Relaxed structures: Zr2Sn3S5Se5

Sheets with different numbers of (001) layers were taken from layered Zr2Sn3S5Se5, stacked as in the bulk. Indices refer to the conventional cell of the ordered crystal (Cm). Each sheet stands free in vacuum, and its atoms and in-plane lattice relaxed.

Zr2Sn3S5Se5 (Cm), relaxed in rVV10:
{"group": "Cm", "cell": {"a": 33.462, "b": 3.8, "c": 5.979, "beta": 91.52}, "sites": [["S", "2a", 0.034, 0.5, 0.2508], ["S", "2a", 0.0663, 0, 0.7619], ["S", "2a", 0.2329, 0.5, 0.2416], ["S", "2a", 0.3336, 0, 0.2501], ["S", "2a", 0.4683, 0, 0.7502], ["Se", "2a", 0.1336, 0, 0.2667], ["Se", "2a", 0.1628, 0.5, 0.7266], ["Se", "2a", 0.2697, 0, 0.7361], ["Se", "2a", 0.3642, 0.5, 0.7353], ["Se", "2a", 0.4344, 0.5, 0.2687], ["Sn", "2a", 0.001, 0, 0.0006], ["Sn", "2a", 0.2016, 0, 0.9774], ["Sn", "2a", 0.402, 0, 0.9844], ["Zr", "2a", 0.0969, 0.5, 0.0108], ["Zr", "2a", 0.2989, 0.5, 0.0387]]}

A sheet of Zr2Sn3S5Se5 (Cm), 1 layer, relaxed in r2SCAN+D3(BJ):
15
Lattice="16.397 -0.0194 0 -0.4217 3.7141 0 0 0 16.2402" pbc="T T F"
Se 8.691 0.987 6.476
Se 11.7 3.209 6.467
Se 5.062 2.456 6.555
S 15.228 1.729 6.702
S 2.196 0.249 6.866
Sn 6.492 0.737 8.005
Sn 12.998 1.476 7.999
Sn 0.02 0.002 8.182
Zr 9.477 2.957 8.189
Zr 2.949 2.216 8.37
S 10.78 1.224 9.499
S 7.308 2.711 9.492
S 0.782 1.97 9.697
Se 13.754 3.443 9.671
Se 4.391 0.499 9.827

A sheet of Zr2Sn3S5Se5 (Cm), 1 layer, relaxed in rVV10:
15
Lattice="16.6951 -0.0109 0 -0.4274 3.7643 0 0 0 16.2402" pbc="T T F"
Se 8.908 1.011 6.502
Se 5.099 2.485 6.518
Se 11.812 3.248 6.45
S 15.512 1.761 6.595
S 2.284 0.259 6.856
Sn 13.264 1.506 7.926
Sn 6.627 0.752 7.95
Sn 0.047 0.005 8.114
Zr 9.643 3.001 8.336
Zr 3.001 2.247 8.426
S 7.425 2.749 9.529
S 10.973 1.246 9.582
Se 14.022 3.498 9.649
S 0.794 1.997 9.693
Se 4.463 0.507 9.87

A sheet of Zr2Sn3S5Se5 (Cm), 2 layers, relaxed in r2SCAN+D3(BJ):
30
Lattice="16.4096 -0.0173 0 -0.4215 3.7129 0 0 0 22.2136" pbc="T T F"
Se 5.098 2.459 6.436
Se 8.725 0.991 6.464
Se 11.676 3.206 6.464
S 15.206 1.726 6.627
S 2.155 0.245 6.698
Sn 6.492 0.737 7.92
Sn 13.004 1.476 7.97
Sn 0.011 0.001 8.092
Zr 2.93 2.213 8.175
Zr 9.467 2.955 8.209
S 7.265 2.705 9.444
S 10.786 1.225 9.502
S 0.808 1.972 9.577
Se 13.79 3.446 9.625
Se 4.338 0.492 9.663
Se 8.571 0.973 12.601
Se 5.003 2.448 12.594
Se 11.536 3.19 12.581
S 15.064 1.71 12.728
S 2.038 0.231 12.801
Sn 6.351 0.721 14.114
Sn 12.858 1.46 14.091
Sn 15.867 3.682 14.185
Zr 2.822 2.201 14.275
Zr 9.337 2.94 14.32
S 10.659 1.21 15.619
S 7.153 2.692 15.608
S 0.673 1.957 15.662
Se 13.658 3.431 15.732
Se 4.185 0.475 15.815

A sheet of Zr2Sn3S5Se5 (Cm), 2 layers, relaxed in rVV10:
30
Lattice="16.7555 -0.0043 0 -0.4274 3.7647 0 0 0 22.2136" pbc="T T F"
Se 5.158 2.492 6.413
Se 8.958 1.017 6.496
Se 11.848 3.252 6.498
S 15.525 1.763 6.612
S 2.219 0.252 6.712
Sn 6.643 0.754 7.898
Sn 13.298 1.51 7.981
Sn 0.026 0.003 8.116
Zr 2.986 2.246 8.21
Zr 9.652 3.002 8.343
S 7.419 2.749 9.504
S 10.982 1.247 9.602
S 0.853 2.003 9.631
Se 4.411 0.501 9.709
Se 14.083 3.506 9.699
Se 5.072 2.482 12.515
Se 11.696 3.234 12.534
Se 8.806 1 12.588
S 15.391 1.747 12.59
S 2.131 0.242 12.745
Sn 6.508 0.739 14.032
Sn 13.165 1.495 13.994
Sn 16.237 3.75 14.084
Zr 2.886 2.234 14.281
Zr 9.529 2.988 14.421
S 0.694 1.985 15.617
S 7.3 2.735 15.611
S 10.873 1.234 15.66
Se 13.971 3.493 15.684
Se 4.261 0.484 15.815
